Relaxed structures: Ge3Si5C4

Hydrostatic pressure was applied to Ge3Si5C4. The atoms and the lattice relaxed at each pressure.

Ge3Si5C4 (Pm), unstable to distortion according to a learned potential, relaxed in PBE (GPAW):
{"group": "Pm", "cell": {"a": 4.915, "b": 2.982, "c": 11.302, "beta": 92.76}, "sites": [["C", "1a", 0.7969, 0, 0.1935], ["C", "1b", 0.1979, 0.5, 0.3096], ["C", "1b", 0.2483, 0.5, 0.6278], ["C", "1b", 0.9743, 0.5, 0.2109], ["Ge", "1a", 0.4658, 0, 0.3048], ["Ge", "1b", 0.1019, 0.5, 0.8084], ["Ge", "1b", 0.1658, 0.5, 0.0454], ["Si", "1a", 0.4659, 0, 0.6537], ["Si", "1a", 0.5861, 0, 0.0437], ["Si", "1a", 0.692, 0, 0.8403], ["Si", "1a", 0.721, 0, 0.4878], ["Si", "1b", 0.0841, 0.5, 0.4742]]}

Ge3Si5C4 (Pm), unstable to distortion according to a learned potential, relaxed in MS2 (GPAW):
{"group": "Pm", "cell": {"a": 4.86, "b": 2.967, "c": 11.167, "beta": 92.68}, "sites": [["C", "1a", 0.7938, 0, 0.1924], ["C", "1b", 0.1984, 0.5, 0.3101], ["C", "1b", 0.249, 0.5, 0.6284], ["C", "1b", 0.9746, 0.5, 0.2089], ["Ge", "1a", 0.4656, 0, 0.3043], ["Ge", "1b", 0.1025, 0.5, 0.8107], ["Ge", "1b", 0.1664, 0.5, 0.0454], ["Si", "1a", 0.467, 0, 0.6549], ["Si", "1a", 0.5824, 0, 0.0425], ["Si", "1a", 0.6975, 0, 0.8406], ["Si", "1a", 0.7205, 0, 0.4878], ["Si", "1b", 0.0822, 0.5, 0.4742]]}

Ge3Si5C4 (Pm), unstable to distortion according to a learned potential, relaxed in LDA (CP2K):
{"group": "Pm", "cell": {"a": 4.809, "b": 2.933, "c": 11.103, "beta": 92.42}, "sites": [["C", "1a", 0.7971, 0, 0.194], ["C", "1b", 0.2029, 0.5, 0.3092], ["C", "1b", 0.2444, 0.5, 0.6299], ["C", "1b", 0.9749, 0.5, 0.2102], ["Ge", "1a", 0.4673, 0, 0.3046], ["Ge", "1b", 0.0957, 0.5, 0.8083], ["Ge", "1b", 0.1701, 0.5, 0.0451], ["Si", "1a", 0.4645, 0, 0.6539], ["Si", "1a", 0.5871, 0, 0.0438], ["Si", "1a", 0.6914, 0, 0.8397], ["Si", "1a", 0.7191, 0, 0.4868], ["Si", "1b", 0.0854, 0.5, 0.4746]]}

Ge3Si5C4 (Pm), at 5 GPa, relaxed in PBE (GPAW):
{"group": "Pm", "cell": {"a": 4.847, "b": 2.926, "c": 11.215, "beta": 92.89}, "sites": [["C", "1a", 0.795, 0, 0.1933], ["C", "1b", 0.1964, 0.5, 0.3094], ["C", "1b", 0.2455, 0.5, 0.6298], ["C", "1b", 0.9704, 0.5, 0.2109], ["Ge", "1a", 0.4665, 0, 0.304], ["Ge", "1b", 0.1088, 0.5, 0.8088], ["Ge", "1b", 0.1605, 0.5, 0.0445], ["Si", "1a", 0.4702, 0, 0.6542], ["Si", "1a", 0.5868, 0, 0.0425], ["Si", "1a", 0.6924, 0, 0.8408], ["Si", "1a", 0.7199, 0, 0.4875], ["Si", "1b", 0.0875, 0.5, 0.4744]]}

Ge3Si5C4 (Pm), at 5 GPa, relaxed in LDA (CP2K):
{"group": "Pm", "cell": {"a": 4.754, "b": 2.883, "c": 11.022, "beta": 92.57}, "sites": [["C", "1a", 0.795, 0, 0.1938], ["C", "1b", 0.2016, 0.5, 0.309], ["C", "1b", 0.2423, 0.5, 0.6315], ["C", "1b", 0.9714, 0.5, 0.2102], ["Ge", "1a", 0.4676, 0, 0.304], ["Ge", "1b", 0.1027, 0.5, 0.8088], ["Ge", "1b", 0.1647, 0.5, 0.0443], ["Si", "1a", 0.4685, 0, 0.6543], ["Si", "1a", 0.5872, 0, 0.0427], ["Si", "1a", 0.6918, 0, 0.8403], ["Si", "1a", 0.7186, 0, 0.4864], ["Si", "1b", 0.0886, 0.5, 0.4748]]}

Ge3Si5C4 (Pm), at 10 GPa, relaxed in PBE (GPAW):
{"group": "Pm", "cell": {"a": 4.775, "b": 2.878, "c": 11.174, "beta": 92.88}, "sites": [["C", "1a", 0.7938, 0, 0.1931], ["C", "1b", 0.1951, 0.5, 0.3091], ["C", "1b", 0.2414, 0.5, 0.6317], ["C", "1b", 0.9682, 0.5, 0.2108], ["Ge", "1a", 0.4679, 0, 0.3034], ["Ge", "1b", 0.114, 0.5, 0.8096], ["Ge", "1b", 0.157, 0.5, 0.044], ["Si", "1a", 0.4732, 0, 0.6542], ["Si", "1a", 0.5887, 0, 0.0417], ["Si", "1a", 0.6895, 0, 0.841], ["Si", "1a", 0.719, 0, 0.4869], ["Si", "1b", 0.0922, 0.5, 0.4746]]}

Ge3Si5C4 (Pm), at 10 GPa, relaxed in LDA (CP2K):
{"group": "Pm", "cell": {"a": 4.698, "b": 2.843, "c": 10.962, "beta": 92.62}, "sites": [["C", "1a", 0.7938, 0, 0.1936], ["C", "1b", 0.2007, 0.5, 0.3088], ["C", "1b", 0.2395, 0.5, 0.6329], ["C", "1b", 0.9695, 0.5, 0.2099], ["Ge", "1a", 0.4684, 0, 0.3035], ["Ge", "1b", 0.1071, 0.5, 0.8094], ["Ge", "1b", 0.1614, 0.5, 0.0436], ["Si", "1a", 0.4712, 0, 0.6544], ["Si", "1a", 0.5876, 0, 0.042], ["Si", "1a", 0.6909, 0, 0.8407], ["Si", "1a", 0.7181, 0, 0.4861], ["Si", "1b", 0.0918, 0.5, 0.4749]]}

Ge3Si5C4 (Pm), at 15 GPa, relaxed in PBE (GPAW):
{"group": "Pm", "cell": {"a": 4.658, "b": 2.83, "c": 11.255, "beta": 92.63}, "sites": [["C", "1a", 0.7933, 0, 0.1928], ["C", "1b", 0.1933, 0.5, 0.3088], ["C", "1b", 0.2312, 0.5, 0.6354], ["C", "1b", 0.9685, 0.5, 0.2105], ["Ge", "1a", 0.4709, 0, 0.3032], ["Ge", "1b", 0.1181, 0.5, 0.8112], ["Ge", "1b", 0.1551, 0.5, 0.0434], ["Si", "1a", 0.4742, 0, 0.653], ["Si", "1a", 0.5985, 0, 0.0406], ["Si", "1a", 0.677, 0, 0.8402], ["Si", "1a", 0.7171, 0, 0.4856], ["Si", "1b", 0.1026, 0.5, 0.4753]]}

Ge3Si5C4 (Pm), at 15 GPa, relaxed in MS2 (GPAW):
{"group": "Pm", "cell": {"a": 4.678, "b": 2.828, "c": 11.038, "beta": 92.82}, "sites": [["C", "1a", 0.7906, 0, 0.1917], ["C", "1b", 0.1936, 0.5, 0.3094], ["C", "1b", 0.238, 0.5, 0.6339], ["C", "1b", 0.9674, 0.5, 0.2088], ["Ge", "1a", 0.4681, 0, 0.3025], ["Ge", "1b", 0.1198, 0.5, 0.8124], ["Ge", "1b", 0.1551, 0.5, 0.0435], ["Si", "1a", 0.4754, 0, 0.6552], ["Si", "1a", 0.5869, 0, 0.0401], ["Si", "1a", 0.694, 0, 0.8412], ["Si", "1a", 0.7173, 0, 0.4865], ["Si", "1b", 0.0937, 0.5, 0.4749]]}

Ge3Si5C4 (Pm), at 15 GPa, relaxed in LDA (CP2K):
{"group": "Pm", "cell": {"a": 4.61, "b": 2.797, "c": 11.004, "beta": 92.48}, "sites": [["C", "1a", 0.7927, 0, 0.1936], ["C", "1b", 0.1993, 0.5, 0.3084], ["C", "1b", 0.2326, 0.5, 0.6356], ["C", "1b", 0.9689, 0.5, 0.2098], ["Ge", "1a", 0.4702, 0, 0.3031], ["Ge", "1b", 0.1131, 0.5, 0.8107], ["Ge", "1b", 0.1579, 0.5, 0.0434], ["Si", "1a", 0.4734, 0, 0.6533], ["Si", "1a", 0.5934, 0, 0.0414], ["Si", "1a", 0.6813, 0, 0.8405], ["Si", "1a", 0.7171, 0, 0.4849], ["Si", "1b", 0.1001, 0.5, 0.4754]]}
